Relaxed structures: In3Se2S

Biaxial strain was applied to In3Se2S in the (100) plane. Positive strain is tensile. Indices refer to the conventional cell of the ordered crystal (Cm). The atoms and the rest of the lattice relaxed, so that the only stress is the imposed one.

In3Se2S (Cm), -1% biaxial strain in the (100) plane, relaxed in PBE+D3(BJ) (VASP):
{"group": "Cm", "cell": {"a": 20.182, "b": 3.947, "c": 9.326, "beta": 115.62}, "sites": [["In", "2a", 0.0729, 0, 0.808], ["In", "2a", 0.1665, 0.5, 0.3367], ["In", "2a", 0.2415, 0.5, 0.1467], ["In", "2a", 0.336, 0, 0.6707], ["In", "2a", 0.4107, 0, 0.4799], ["In", "2a", 0.4981, 0.5, 0.9995], ["S", "2a", 0.0502, 0.5, 0.6201], ["S", "2a", 0.4135, 0, 0.9698], ["Se", "2a", 0.0747, 0, 0.3131], ["Se", "2a", 0.2186, 0, 0.9417], ["Se", "2a", 0.245, 0.5, 0.65], ["Se", "2a", 0.3876, 0.5, 0.2753]]}

In3Se2S (Cm), +1% biaxial strain in the (100) plane, relaxed in PBE+D3(BJ) (VASP):
{"group": "Cm", "cell": {"a": 20.055, "b": 4.027, "c": 9.515, "beta": 116.34}, "sites": [["In", "2a", 0.0729, 0, 0.8086], ["In", "2a", 0.1661, 0.5, 0.3337], ["In", "2a", 0.2414, 0.5, 0.1467], ["In", "2a", 0.3349, 0, 0.6688], ["In", "2a", 0.4101, 0, 0.4818], ["In", "2a", 0.4974, 0.5, 0.9961], ["S", "2a", 0.0514, 0.5, 0.6272], ["S", "2a", 0.4132, 0, 0.9648], ["Se", "2a", 0.0744, 0, 0.3065], ["Se", "2a", 0.2205, 0, 0.9485], ["Se", "2a", 0.2438, 0.5, 0.6445], ["Se", "2a", 0.3894, 0.5, 0.2843]]}

In3Se2S (Cm), +2% biaxial strain in the (100) plane, relaxed in PBE+D3(BJ) (VASP):
{"group": "Cm", "cell": {"a": 20.016, "b": 4.067, "c": 9.609, "beta": 116.78}, "sites": [["In", "2a", 0.0729, 0, 0.8093], ["In", "2a", 0.1658, 0.5, 0.3317], ["In", "2a", 0.2414, 0.5, 0.147], ["In", "2a", 0.3342, 0, 0.6675], ["In", "2a", 0.4099, 0, 0.483], ["In", "2a", 0.497, 0.5, 0.9942], ["S", "2a", 0.0519, 0.5, 0.6312], ["S", "2a", 0.4131, 0, 0.962], ["Se", "2a", 0.0743, 0, 0.3031], ["Se", "2a", 0.2213, 0, 0.9522], ["Se", "2a", 0.2433, 0.5, 0.6414], ["Se", "2a", 0.3903, 0.5, 0.289]]}

In3Se2S (Cm), +2% biaxial strain in the (100) plane, other dimensions held, relaxed in PBE+D3(BJ) (VASP):
{"group": "Cm", "cell": {"a": 20.184, "b": 4.067, "c": 9.609, "beta": 116.39}, "sites": [["In", "2a", 0.0727, 0, 0.8093], ["In", "2a", 0.1661, 0.5, 0.3325], ["In", "2a", 0.2414, 0.5, 0.1473], ["In", "2a", 0.3348, 0, 0.6682], ["In", "2a", 0.41, 0, 0.4831], ["In", "2a", 0.4973, 0.5, 0.9949], ["S", "2a", 0.0508, 0.5, 0.6303], ["S", "2a", 0.4138, 0, 0.962], ["Se", "2a", 0.075, 0, 0.3032], ["Se", "2a", 0.22, 0, 0.9513], ["Se", "2a", 0.2442, 0.5, 0.6415], ["Se", "2a", 0.3891, 0.5, 0.2879]]}
